Crystal record: Cs2PbSnBrCl5 (P4/mmm)

Cs2PbSnBrCl5 was modelled from Cs2PbSnBr6 (P4/mmm; itself made from CsPbBr3 by substitution) by replacing 83.3% of the Br by Cl in an ordered pattern.

Method
PBEsol: plane-wave DFT (GPAW), gave the structure
HSE06: hybrid DFT (VASP), at the PBEsol geometry
PET-OMAD-S: machine-learned potential, relaxed for itself

Computing times, on virtual CPUs of a shared server
Method | k-points | One run
PBEsol (GPAW) | 3×3×4 | 4 min on 2 CPUs
HSE06 (VASP) | 2×2×3 | not given
PET-OMAD-S | n/a | under 1 s on 1 CPU
One run is the wall time to compute the 10-atom cell from scratch, at fixed geometry with those k-points, plus any analysis of its bands, orbitals and charges, which differs between methods.

A machine-learned potential finds that this structure, once disturbed, distorts and gains at least 10 meV per atom. Spin-orbit coupling is left out of the properties listed below, though the crystal holds Pb. The formation energy's elemental references include the Br2 molecule.

Properties
Property | Method and value
Band gap (eV) | PBEsol gives 0.80, HSE06 gives 1.45
Formation energy (eV/atom) | PBEsol gives −1.501, PET-OMAD-S gives −1.486
Volume per atom (Å³) | PBEsol gives 35.23, PET-OMAD-S gives 35.21
Bulk modulus (GPa) | PET-OMAD-S gives 24
Harmonic-mean electron mass (m_e) | PBEsol gives 0.151
Harmonic-mean hole mass (m_e) | PBEsol gives 0.10

In PBEsol the gap is direct; the valence edge is mainly Sn s and Cl p; the conduction edge is mainly Sn p and Pb p. Local-orbital PBE in the program CP2K disagrees on the volume per atom, giving 38.15 Å³. mBJ in the program VASP has no result, as it failed a test of convergence.

Stability
At 0 K, PET-OMAD-S finds it unstable, with imaginary vibration at the zone centre (down to 40i cm⁻¹).

Structure
Tetragonal, P4/mmm (No. 123), with a = 7.852 Å, c = 5.714 Å
Cl 4k (0.253, 0.253, 1/2), 1a (0, 0, 0)
Br 1c (1/2, 1/2, 0)
Sn 1d (1/2, 1/2, 1/2)
Cs 2f (0, 1/2, 0)
Pb 1b (0, 0, 1/2)

Sn has 2 Br at 2.86 and 4 Cl at 2.75 Å; Pb has 6 Cl at 2.81 to 2.86 Å.